Monoclinic Rb4V2O7 from first principles

The starting structure is that of K4V2O7 (C2/m), with K replaced by Rb.

Method
VASP relaxed the atoms and the lattice in PBE+U, with PBE PAW potentials (O, V_pv, Rb_sv), a 520 eV cutoff, Gaussian smearing of 0.05 eV, U = 3.25 eV on V d and 4×4×3 k-points along the computed cell's own vectors. r2SCAN was run once at that geometry, with no U, from the same starting spins. The spins are collinear and spin–orbit coupling is left out, so no moment has an orbital part. An atom's moment is the part within a sphere round it, so the atoms' moments needn't add up to the cell's.

Computing times, on virtual CPUs of a shared server
Method | k-points | Work | Runs | Total CPU time
PBE+U (VASP) | 4×4×3 | 1 cell of 13 atoms, relaxed | 5 | 2.4 h
r2SCAN (VASP) | 4×4×3 | 1 cell of 13 atoms, fixed geometry | 1 | 25 min
A total includes any relaxation, mostly from another method's geometry, and further runs for band edges, spin states, other properties or references, whose cells and meshes can differ.

The PBE+U formation energy is against the pure elements, each relaxed by the same method but with no U on V. It includes the fitted corrections of Wang et al. (2021) that the Materials Project uses: −0.687 eV for each O and −1.700 eV for each V. In a test on known compounds, such values lay typically 0.05 eV per atom from measured enthalpies, and over 0.18 in one case of ten. It doesn't show whether the crystal is stable against other compounds.

Structure
The crystal is monoclinic, C2/m (No. 12), with a = 10.826 Å, b = 6.581 Å, c = 7.660 Å, β = 102.3°. These and the sites are of the conventional cell, and the computed one has 13 atoms.

Element | Site | Position | Spin moment in PBE+U (μB) | Spin moment in r2SCAN (μB)
O | 4i | 0.7773, 0, 0.1416 | 0.00 | 0.00
O | 8j | 0.1154, 0.2863, 0.3199 | 0.00 | 0.00
O | 2b | 0, 1/2, 0 | 0.00 | 0.00
V | 4i | 0.6323, 0, 0.1976 | 0.00 | 0.00
Rb | 4i | 0.3226, 0, 0.3019 | 0.00 | 0.00
Rb | 2c | 0, 0, 1/2 | 0.00 | 0.00
Rb | 2a | 0, 0, 0 | 0.00 | 0.00

Results
Property | Method and value
Net spin moment of the 13-atom cell | PBE+U gives 0.00 μB, r2SCAN gives 0.01 μB
Formation energy | PBE+U gives −2.370 eV/atom
Volume | PBE+U gives 20.51 Å³ per atom

In PBE+U the state given has no atom with a moment of 0.1 μB or more, and a gap at the computed k-points. Its spins started with sizes of 3 μB on V. The crystal was first relaxed from a start with parallel spins, and two other patterns of signs were then tried at that geometry. Both ended with much the same moments as the first. An order that wasn't tried may lie lower. The relaxation kept the symmetry of the atoms and their starting spins. Any distortions of under 0.02 Å were then averaged out.